Relaxed structures: YScRhPt

Films of YScRhPt with (110) faces were cut to different thicknesses. Each has the bulk's composition, and bare surfaces. The in-plane lattice was held at the bulk's, and all atoms relaxed.

YScRhPt (P4mm), relaxed in PBEsol (VASP):
{"group": "P4mm", "cell": {"a": 3.317, "c": 6.666}, "sites": [["Pt", "1b", 0.5, 0.5, 0.7247], ["Rh", "1b", 0.5, 0.5, 0.265], ["Sc", "1a", 0, 0, 0.4921], ["Y", "1a", 0, 0, 0.9974]]}

YScRhPt (P4mm), relaxed in r2SCAN+SOC (our DFT code):
{"group": "P4mm", "cell": {"a": 3.344, "c": 6.72}, "sites": [["Pt", "1b", 0.5, 0.5, 0.7237], ["Rh", "1b", 0.5, 0.5, 0.2661], ["Sc", "1a", 0, 0, 0.4927], ["Y", "1a", 0, 0, 0.9969]]}

The (110) surface of YScRhPt (P4mm), 4.7 Å film, relaxed in r2SCAN (our DFT code):
8
Lattice="6.7297 0 0 0 4.7291 0 0 0 15.3443" pbc="T T F"
Y 0.008 2.365 6.386
Sc 3.445 2.365 6.534
Pt 1.815 0 6.72
Rh 4.967 0 6.772
Pt 1.815 2.365 8.624
Rh 4.967 2.365 8.573
Sc 3.445 0 8.811
Y 0.008 0 8.959

The (110) surface of YScRhPt (P4mm), 4.7 Å film, relaxed in PBEsol (VASP):
8
Lattice="6.6659 0 0 0 4.6906 0 0 0 15.3443" pbc="T T F"
Y 0.007 2.345 6.387
Sc 3.409 2.345 6.525
Pt 1.79 0 6.738
Rh 4.931 0 6.784
Pt 1.79 2.345 8.607
Rh 4.931 2.345 8.56
Sc 3.409 0 8.819
Y 0.007 0 8.957

The (110) surface of YScRhPt (P4mm), 4.7 Å film, relaxed in r2SCAN+SOC (our DFT code):
8
Lattice="6.7203 0 0 0 4.7296 0 0 0 15.3443" pbc="T T F"
Y 0.016 2.365 6.383
Sc 3.432 2.365 6.527
Pt 1.815 0 6.724
Rh 4.957 0 6.77
Pt 1.815 2.365 8.62
Rh 4.957 2.365 8.574
Sc 3.432 0 8.817
Y 0.016 0 8.961

The (110) surface of YScRhPt (P4mm), 7.0 Å film, relaxed in r2SCAN (our DFT code):
12
Lattice="6.7297 0 0 0 4.7291 0 0 0 17.6886" pbc="T T F"
Y 0.03 2.365 6.323
Pt 1.848 0 6.633
Sc 3.432 2.365 6.607
Rh 4.93 0 6.701
Y 0.004 0 8.844
Sc 3.434 0 8.844
Pt 1.789 2.365 8.844
Rh 4.995 2.365 8.844
Rh 4.93 0 10.987
Pt 1.848 0 11.056
Sc 3.432 2.365 11.081
Y 0.03 2.365 11.366

The (110) surface of YScRhPt (P4mm), 7.0 Å film, relaxed in PBEsol (VASP):
12
Lattice="6.6659 0 0 0 4.6906 0 0 0 17.6886" pbc="T T F"
Y 0.027 2.345 6.346
Sc 3.398 2.345 6.613
Pt 1.824 0 6.652
Rh 4.894 0 6.712
Y 0.003 0 8.844
Sc 3.401 0 8.844
Pt 1.766 2.345 8.844
Rh 4.955 2.345 8.844
Pt 1.824 0 11.037
Rh 4.894 0 10.977
Sc 3.398 2.345 11.076
Y 0.027 2.345 11.342

The (110) surface of YScRhPt (P4mm), 7.0 Å film, relaxed in r2SCAN+SOC (our DFT code):
12
Lattice="6.7203 0 0 0 4.7296 0 0 0 17.6886" pbc="T T F"
Y 0.041 2.365 6.319
Pt 1.846 0 6.635
Sc 3.421 2.365 6.604
Rh 4.92 0 6.696
Y 0.005 0 8.844
Sc 3.424 0 8.844
Pt 1.787 2.365 8.844
Rh 4.987 2.365 8.844
Rh 4.92 0 10.992
Pt 1.846 0 11.054
Sc 3.421 2.365 11.085
Y 0.041 2.365 11.37

The (110) surface of YScRhPt (P4mm), 9.4 Å film, relaxed in r2SCAN (our DFT code):
16
Lattice="6.7297 0 0 0 4.7291 0 0 0 20.0329" pbc="T T F"
Y 0.042 2.365 6.312
Sc 3.438 2.365 6.571
Pt 1.869 0 6.652
Rh 4.919 0 6.742
Y 0.006 0 8.814
Pt 1.81 2.365 8.756
Rh 4.963 2.365 8.805
Sc 3.42 0 8.881
Rh 4.963 0 11.227
Y 0.006 2.365 11.219
Sc 3.42 2.365 11.152
Pt 1.81 0 11.276
Rh 4.919 2.365 13.291
Pt 1.869 2.365 13.381
Sc 3.438 0 13.462
Y 0.042 0 13.721

The (110) surface of YScRhPt (P4mm), 9.4 Å film, relaxed in PBEsol (VASP):
16
Lattice="6.6659 0 0 0 4.6906 0 0 0 20.0329" pbc="T T F"
Y 0.037 2.345 6.347
Sc 3.404 2.345 6.581
Pt 1.844 0 6.684
Rh 4.883 0 6.764
Y 0.005 0 8.832
Pt 1.789 2.345 8.76
Rh 4.923 2.345 8.804
Sc 3.389 0 8.894
Sc 3.389 2.345 11.139
Rh 4.923 0 11.229
Y 0.005 2.345 11.2
Pt 1.789 0 11.273
Pt 1.844 2.345 13.349
Rh 4.883 2.345 13.269
Sc 3.404 0 13.452
Y 0.037 0 13.686

The (110) surface of YScRhPt (P4mm), 9.4 Å film, relaxed in r2SCAN+SOC (our DFT code):
16
Lattice="6.7203 0 0 0 4.7296 0 0 0 20.0329" pbc="T T F"
Y 0.05 2.365 6.31
Sc 3.428 2.365 6.57
Pt 1.867 0 6.655
Rh 4.911 0 6.737
Y 0.007 0 8.815
Pt 1.808 2.365 8.755
Rh 4.956 2.365 8.803
Sc 3.412 0 8.883
Sc 3.412 2.365 11.15
Rh 4.956 0 11.23
Y 0.007 2.365 11.218
Pt 1.808 0 11.278
Rh 4.911 2.365 13.296
Pt 1.867 2.365 13.378
Sc 3.428 0 13.463
Y 0.05 0 13.723

The (110) surface of YScRhPt (P4mm), 11.7 Å film, relaxed in r2SCAN (our DFT code):
20
Lattice="6.7297 0 0 0 4.7291 0 0 0 22.3772" pbc="T T F"
Y 0.045 2.365 6.293
Pt 1.878 0 6.632
Sc 3.444 2.365 6.569
Rh 4.92 0 6.725
Y 0.008 0 8.787
Pt 1.82 2.365 8.789
Rh 4.954 2.365 8.84
Sc 3.426 0 8.868
Pt 1.829 0 11.189
Rh 4.939 0 11.189
Y 0.002 2.365 11.189
Sc 3.412 2.365 11.189
Sc 3.426 0 13.509
Rh 4.954 2.365 13.537
Y 0.008 0 13.591
Pt 1.82 2.365 13.588
Pt 1.878 0 15.745
Rh 4.92 0 15.653
Sc 3.444 2.365 15.808
Y 0.045 2.365 16.084

The (110) surface of YScRhPt (P4mm), 11.7 Å film, relaxed in PBEsol (VASP):
20
Lattice="6.6659 0 0 0 4.6906 0 0 0 22.3772" pbc="T T F"
Y 0.039 2.345 6.339
Sc 3.409 2.345 6.59
Pt 1.852 0 6.672
Rh 4.884 0 6.754
Y 0.007 0 8.813
Pt 1.797 2.345 8.805
Sc 3.394 0 8.887
Rh 4.915 2.345 8.85
Pt 1.807 0 11.189
Rh 4.9 0 11.189
Y 0.002 2.345 11.189
Sc 3.382 2.345 11.189
Sc 3.394 0 13.49
Rh 4.915 2.345 13.527
Y 0.007 0 13.564
Pt 1.797 2.345 13.572
Rh 4.884 0 15.623
Pt 1.852 0 15.705
Sc 3.409 2.345 15.787
Y 0.039 2.345 16.038

The (110) surface of YScRhPt (P4mm), 11.7 Å film, relaxed in r2SCAN+SOC (our DFT code):
20
Lattice="6.7203 0 0 0 4.7296 0 0 0 22.3772" pbc="T T F"
Y 0.051 2.365 6.293
Pt 1.876 0 6.636
Sc 3.435 2.365 6.567
Rh 4.912 0 6.72
Y 0.008 0 8.788
Pt 1.818 2.365 8.787
Rh 4.947 2.365 8.837
Sc 3.419 0 8.869
Pt 1.826 0 11.189
Rh 4.931 0 11.189
Y 0.003 2.365 11.189
Sc 3.404 2.365 11.189
Sc 3.419 0 13.508
Rh 4.947 2.365 13.54
Y 0.008 0 13.589
Pt 1.818 2.365 13.59
Pt 1.876 0 15.742
Rh 4.912 0 15.657
Sc 3.435 2.365 15.81
Y 0.051 2.365 16.085
